Relaxed structures: CoFePt2Ni4

Biaxial strain was applied to CoFePt2Ni4 in the (001) plane. Positive strain is tensile. Indices refer to the conventional cell of the ordered crystal (Pmmm). On the tetragonal axes of the simpler crystal in which Co and Fe aren't told apart, (001) is of the type {100}. The atoms and the rest of the lattice relaxed, so that the only stress is the imposed one.

CoFePt2Ni4 (Pmmm), -1.6% biaxial strain in the (001) plane, spin-polarized, relaxed in LDA (VASP):
{"group": "Pmmm", "cell": {"a": 3.523, "b": 3.53, "c": 7.29}, "sites": [["Co", "1c", 0, 0, 0.5], ["Fe", "1a", 0, 0, 0], ["Ni", "1f", 0.5, 0.5, 0], ["Ni", "1h", 0.5, 0.5, 0.5], ["Ni", "2r", 0, 0.5, 0.2512], ["Pt", "2s", 0.5, 0, 0.2509]]}

CoFePt2Ni4 (Pmmm), -0.8% biaxial strain in the (001) plane, spin-polarized, relaxed in LDA (VASP):
{"group": "Pmmm", "cell": {"a": 3.552, "b": 3.559, "c": 7.219}, "sites": [["Co", "1c", 0, 0, 0.5], ["Fe", "1a", 0, 0, 0], ["Ni", "1f", 0.5, 0.5, 0], ["Ni", "1h", 0.5, 0.5, 0.5], ["Ni", "2r", 0, 0.5, 0.2509], ["Pt", "2s", 0.5, 0, 0.2509]]}

CoFePt2Ni4 (Pmmm), +0.8% biaxial strain in the (001) plane, spin-polarized, relaxed in LDA (VASP):
{"group": "Pmmm", "cell": {"a": 3.609, "b": 3.616, "c": 7.084}, "sites": [["Co", "1c", 0, 0, 0.5], ["Fe", "1a", 0, 0, 0], ["Ni", "1f", 0.5, 0.5, 0], ["Ni", "1h", 0.5, 0.5, 0.5], ["Ni", "2r", 0, 0.5, 0.2505], ["Pt", "2s", 0.5, 0, 0.251]]}

CoFePt2Ni4 (Pmmm), +1.6% biaxial strain in the (001) plane, spin-polarized, relaxed in LDA (VASP):
{"group": "Pmmm", "cell": {"a": 3.638, "b": 3.645, "c": 7.017}, "sites": [["Co", "1c", 0, 0, 0.5], ["Fe", "1a", 0, 0, 0], ["Ni", "1f", 0.5, 0.5, 0], ["Ni", "1h", 0.5, 0.5, 0.5], ["Ni", "2r", 0, 0.5, 0.2504], ["Pt", "2s", 0.5, 0, 0.251]]}

CoFePt2Ni4 (Pmmm), +1.6% biaxial strain in the (001) plane, other dimensions held, spin-polarized, relaxed in LDA (VASP):
{"group": "Pmmm", "cell": {"a": 3.638, "b": 3.645, "c": 7.151}, "sites": [["Co", "1c", 0, 0, 0.5], ["Fe", "1a", 0, 0, 0], ["Ni", "1f", 0.5, 0.5, 0], ["Ni", "1h", 0.5, 0.5, 0.5], ["Ni", "2r", 0, 0.5, 0.2507], ["Pt", "2s", 0.5, 0, 0.2511]]}
